Tetragonal AgCdSn from first principles

This crystal was modelled from AgInSn (I4mm) by replacing In by Cd.

r2SCAN: meta-GGA DFT (our DFT code), gave the structure
HSE06: hybrid DFT (our DFT code), relaxed for itself

Computing times, on virtual CPUs of a shared AMD EPYC server
Method | k-points | One run
r2SCAN (our DFT code) | 11×11×11 | 52 s on 1 CPU
r2SCAN (VASP) | 11×11×11 | not given
r2SCAN+SOC (our DFT code) | 11×11×11 | 89 s on 1 CPU
HSE06 (our DFT code) | 9×9×9 | 61 s on 4 CPUs
One run is the wall time to compute the 3-atom cell from scratch, at fixed geometry with those k-points, plus any analysis of its bands, orbitals and charges, which differs between methods.

The plasma energy is the unscreened one, from the bands' slopes on the Fermi surface, which was sampled on a fine grid of its own, and not on the k-mesh. It is not the plasmon's energy, which is shifted by transitions between bands. Among metals that have been measured, Drude fits to optical data mostly come within 10% of such values for simple and noble metals. They are up to about 40% lower for transition metals and their compounds, and lower still for strongly correlated ones. The mean over directions is a root mean square. The product ρλ of resistivity and mean free path follows from the Fermi surface alone, which was sampled on a fine grid of its own, and not on the k-mesh. It assumes one mean free path λ for all electrons, and gives neither ρ nor λ by itself. The smaller it is, the less resistivity a thin film's or wire's surfaces add. As a guide to real films it is rough: among metals that have been measured, fits to resistivity against thickness match it for some, and are larger for most, at times tenfold. The mean over directions is a harmonic one. HSE06 tends to make a metal's bands too wide and its moments too large, so a GGA is often nearer to measurement.

Method | Formation energy (eV/atom) | Volume per atom (Å³) | Drude plasma energy (mean over directions), in eV | Resistivity times mean free path, ρλ (mean over directions), in 10⁻¹⁶ Ω m²
r2SCAN | 0.091 | 21.92 | 8.62 | 8.85
HSE06 | 0.048 | 22.28 | n/a | n/a

It has no band gap in r2SCAN. It has none in HSE06 either. Local-orbital LDA in the program SIESTA disagrees on the volume per atom, giving 20.35 Å³.

At 0 K, PBEsol in our DFT code finds an imaginary vibration in a supercell of 192 atoms, which may only come from too few k-points. In r2SCAN it is unstable against its elements.

The crystal is tetragonal (I4mm). Its primitive cell in extended XYZ format, in Å:
3
Lattice="0 -3.1755 0 -3.1755 0 0 1.5878 -1.5878 -6.5206" pbc="T T T"
Ag 0 -3.176 -0.073
Cd -1.588 -1.588 -1.968
Sn 0 -3.176 -4.445